Relaxed structures: MoPt2

Biaxial strain was applied to MoPt2 in the (100) plane. Positive strain is tensile. The atoms and the rest of the lattice relaxed, so that the only stress is the imposed one.

MoPt2 (Immm), relaxed in LDA (VASP):
{"group": "Immm", "cell": {"a": 2.735, "b": 3.918, "c": 8.23}, "sites": [["Mo", "2a", 0, 0, 0], ["Pt", "4i", 0, 0, 0.3365]]}

MoPt2 (Immm), relaxed in HISS (our DFT code):
{"group": "Immm", "cell": {"a": 2.729, "b": 3.944, "c": 8.224}, "sites": [["Mo", "2a", 0, 0, 0], ["Pt", "4i", 0, 0, 0.3368]]}

MoPt2 (Immm), relaxed in vdW-DF-cx (SIESTA):
{"group": "Immm", "cell": {"a": 2.756, "b": 3.942, "c": 8.287}, "sites": [["Mo", "2a", 0, 0, 0], ["Pt", "4i", 0, 0, 0.3366]]}

MoPt2 (Immm), -1.6% biaxial strain in the (100) plane, relaxed in r2SCAN (our DFT code):
{"group": "Immm", "cell": {"a": 2.798, "b": 3.892, "c": 8.172}, "sites": [["Mo", "2a", 0, 0, 0], ["Pt", "4i", 0, 0, 0.336]]}

MoPt2 (Immm), -1.6% biaxial strain in the (100) plane, relaxed in PBEsol (our DFT code):
{"group": "Immm", "cell": {"a": 2.783, "b": 3.869, "c": 8.129}, "sites": [["Mo", "2a", 0, 0, 0], ["Pt", "4i", 0, 0, 0.336]]}

MoPt2 (Immm), -1.6% biaxial strain in the (100) plane, relaxed in OFR2 (VASP):
{"group": "Immm", "cell": {"a": 2.791, "b": 3.877, "c": 8.144}, "sites": [["Mo", "2a", 0, 0, 0], ["Pt", "4i", 0, 0, 0.336]]}

MoPt2 (Immm), -1.6% biaxial strain in the (100) plane, relaxed in r2SCAN+SOC (our DFT code):
{"group": "Immm", "cell": {"a": 2.796, "b": 3.89, "c": 8.17}, "sites": [["Mo", "2a", 0, 0, 0], ["Pt", "4i", 0, 0, 0.3359]]}

MoPt2 (Immm), -1.6% biaxial strain in the (100) plane, relaxed in HSE06 (our DFT code):
{"group": "Immm", "cell": {"a": 2.782, "b": 3.879, "c": 8.127}, "sites": [["Mo", "2a", 0, 0, 0], ["Pt", "4i", 0, 0, 0.3361]]}

MoPt2 (Immm), -1.6% biaxial strain in the (100) plane, relaxed in HISS (our DFT code):
{"group": "Immm", "cell": {"a": 2.766, "b": 3.881, "c": 8.092}, "sites": [["Mo", "2a", 0, 0, 0], ["Pt", "4i", 0, 0, 0.3361]]}

MoPt2 (Immm), -0.8% biaxial strain in the (100) plane, relaxed in r2SCAN (our DFT code):
{"group": "Immm", "cell": {"a": 2.778, "b": 3.923, "c": 8.239}, "sites": [["Mo", "2a", 0, 0, 0], ["Pt", "4i", 0, 0, 0.3363]]}

MoPt2 (Immm), -0.8% biaxial strain in the (100) plane, relaxed in PBEsol (our DFT code):
{"group": "Immm", "cell": {"a": 2.764, "b": 3.9, "c": 8.195}, "sites": [["Mo", "2a", 0, 0, 0], ["Pt", "4i", 0, 0, 0.3363]]}

MoPt2 (Immm), -0.8% biaxial strain in the (100) plane, relaxed in OFR2 (VASP):
{"group": "Immm", "cell": {"a": 2.769, "b": 3.908, "c": 8.21}, "sites": [["Mo", "2a", 0, 0, 0], ["Pt", "4i", 0, 0, 0.3363]]}

MoPt2 (Immm), -0.8% biaxial strain in the (100) plane, relaxed in r2SCAN+SOC (our DFT code):
{"group": "Immm", "cell": {"a": 2.775, "b": 3.922, "c": 8.237}, "sites": [["Mo", "2a", 0, 0, 0], ["Pt", "4i", 0, 0, 0.3362]]}

MoPt2 (Immm), -0.8% biaxial strain in the (100) plane, relaxed in HSE06 (our DFT code):
{"group": "Immm", "cell": {"a": 2.762, "b": 3.91, "c": 8.193}, "sites": [["Mo", "2a", 0, 0, 0], ["Pt", "4i", 0, 0, 0.3365]]}

MoPt2 (Immm), -0.8% biaxial strain in the (100) plane, relaxed in HISS (our DFT code):
{"group": "Immm", "cell": {"a": 2.746, "b": 3.912, "c": 8.158}, "sites": [["Mo", "2a", 0, 0, 0], ["Pt", "4i", 0, 0, 0.3364]]}

MoPt2 (Immm), +0.8% biaxial strain in the (100) plane, relaxed in r2SCAN (our DFT code):
{"group": "Immm", "cell": {"a": 2.744, "b": 3.987, "c": 8.372}, "sites": [["Mo", "2a", 0, 0, 0], ["Pt", "4i", 0, 0, 0.3369]]}

MoPt2 (Immm), +0.8% biaxial strain in the (100) plane, relaxed in PBEsol (our DFT code):
{"group": "Immm", "cell": {"a": 2.731, "b": 3.963, "c": 8.328}, "sites": [["Mo", "2a", 0, 0, 0], ["Pt", "4i", 0, 0, 0.3368]]}

MoPt2 (Immm), +0.8% biaxial strain in the (100) plane, relaxed in OFR2 (VASP):
{"group": "Immm", "cell": {"a": 2.735, "b": 3.971, "c": 8.343}, "sites": [["Mo", "2a", 0, 0, 0], ["Pt", "4i", 0, 0, 0.3368]]}

MoPt2 (Immm), +0.8% biaxial strain in the (100) plane, relaxed in r2SCAN+SOC (our DFT code):
{"group": "Immm", "cell": {"a": 2.742, "b": 3.985, "c": 8.369}, "sites": [["Mo", "2a", 0, 0, 0], ["Pt", "4i", 0, 0, 0.3367]]}

MoPt2 (Immm), +0.8% biaxial strain in the (100) plane, relaxed in HSE06 (our DFT code):
{"group": "Immm", "cell": {"a": 2.73, "b": 3.973, "c": 8.326}, "sites": [["Mo", "2a", 0, 0, 0], ["Pt", "4i", 0, 0, 0.3372]]}

MoPt2 (Immm), +0.8% biaxial strain in the (100) plane, relaxed in HISS (our DFT code):
{"group": "Immm", "cell": {"a": 2.716, "b": 3.975, "c": 8.29}, "sites": [["Mo", "2a", 0, 0, 0], ["Pt", "4i", 0, 0, 0.3371]]}

MoPt2 (Immm), +1.6% biaxial strain in the (100) plane, relaxed in r2SCAN (our DFT code):
{"group": "Immm", "cell": {"a": 2.73, "b": 4.018, "c": 8.438}, "sites": [["Mo", "2a", 0, 0, 0], ["Pt", "4i", 0, 0, 0.3372]]}

MoPt2 (Immm), +1.6% biaxial strain in the (100) plane, relaxed in PBEsol (our DFT code):
{"group": "Immm", "cell": {"a": 2.717, "b": 3.995, "c": 8.394}, "sites": [["Mo", "2a", 0, 0, 0], ["Pt", "4i", 0, 0, 0.3371]]}

MoPt2 (Immm), +1.6% biaxial strain in the (100) plane, relaxed in LDA (VASP):
{"group": "Immm", "cell": {"a": 2.705, "b": 3.98, "c": 8.362}, "sites": [["Mo", "2a", 0, 0, 0], ["Pt", "4i", 0, 0, 0.337]]}

MoPt2 (Immm), +1.6% biaxial strain in the (100) plane, relaxed in OFR2 (VASP):
{"group": "Immm", "cell": {"a": 2.721, "b": 4.003, "c": 8.409}, "sites": [["Mo", "2a", 0, 0, 0], ["Pt", "4i", 0, 0, 0.3371]]}

MoPt2 (Immm), +1.6% biaxial strain in the (100) plane, relaxed in r2SCAN+SOC (our DFT code):
{"group": "Immm", "cell": {"a": 2.728, "b": 4.017, "c": 8.436}, "sites": [["Mo", "2a", 0, 0, 0], ["Pt", "4i", 0, 0, 0.337]]}

MoPt2 (Immm), +1.6% biaxial strain in the (100) plane, relaxed in HSE06 (our DFT code):
{"group": "Immm", "cell": {"a": 2.717, "b": 4.005, "c": 8.392}, "sites": [["Mo", "2a", 0, 0, 0], ["Pt", "4i", 0, 0, 0.3376]]}

MoPt2 (Immm), +1.6% biaxial strain in the (100) plane, relaxed in HISS (our DFT code):
{"group": "Immm", "cell": {"a": 2.705, "b": 4.007, "c": 8.355}, "sites": [["Mo", "2a", 0, 0, 0], ["Pt", "4i", 0, 0, 0.3375]]}

MoPt2 (Immm), +1.6% biaxial strain in the (100) plane, relaxed in vdW-DF-cx (SIESTA):
{"group": "Immm", "cell": {"a": 2.728, "b": 4.005, "c": 8.42}, "sites": [["Mo", "2a", 0, 0, 0], ["Pt", "4i", 0, 0, 0.337]]}

MoPt2 (Immm), +1.6% biaxial strain in the (100) plane, other dimensions held, relaxed in r2SCAN (our DFT code):
{"group": "Immm", "cell": {"a": 2.76, "b": 4.018, "c": 8.438}, "sites": [["Mo", "2a", 0, 0, 0], ["Pt", "4i", 0, 0, 0.3372]]}

MoPt2 (Immm), +1.6% biaxial strain in the (100) plane, other dimensions held, relaxed in PBEsol (our DFT code):
{"group": "Immm", "cell": {"a": 2.746, "b": 3.995, "c": 8.394}, "sites": [["Mo", "2a", 0, 0, 0], ["Pt", "4i", 0, 0, 0.3371]]}

MoPt2 (Immm), +1.6% biaxial strain in the (100) plane, other dimensions held, relaxed in OFR2 (VASP):
{"group": "Immm", "cell": {"a": 2.751, "b": 4.003, "c": 8.409}, "sites": [["Mo", "2a", 0, 0, 0], ["Pt", "4i", 0, 0, 0.3371]]}

MoPt2 (Immm), +1.6% biaxial strain in the (100) plane, other dimensions held, relaxed in r2SCAN+SOC (our DFT code):
{"group": "Immm", "cell": {"a": 2.758, "b": 4.017, "c": 8.436}, "sites": [["Mo", "2a", 0, 0, 0], ["Pt", "4i", 0, 0, 0.337]]}

MoPt2 (Immm), +1.6% biaxial strain in the (100) plane, other dimensions held, relaxed in HSE06 (our DFT code):
{"group": "Immm", "cell": {"a": 2.745, "b": 4.005, "c": 8.392}, "sites": [["Mo", "2a", 0, 0, 0], ["Pt", "4i", 0, 0, 0.3375]]}

MoPt2 (Immm), +1.6% biaxial strain in the (100) plane, other dimensions held, relaxed in HISS (our DFT code):
{"group": "Immm", "cell": {"a": 2.729, "b": 4.007, "c": 8.355}, "sites": [["Mo", "2a", 0, 0, 0], ["Pt", "4i", 0, 0, 0.3374]]}
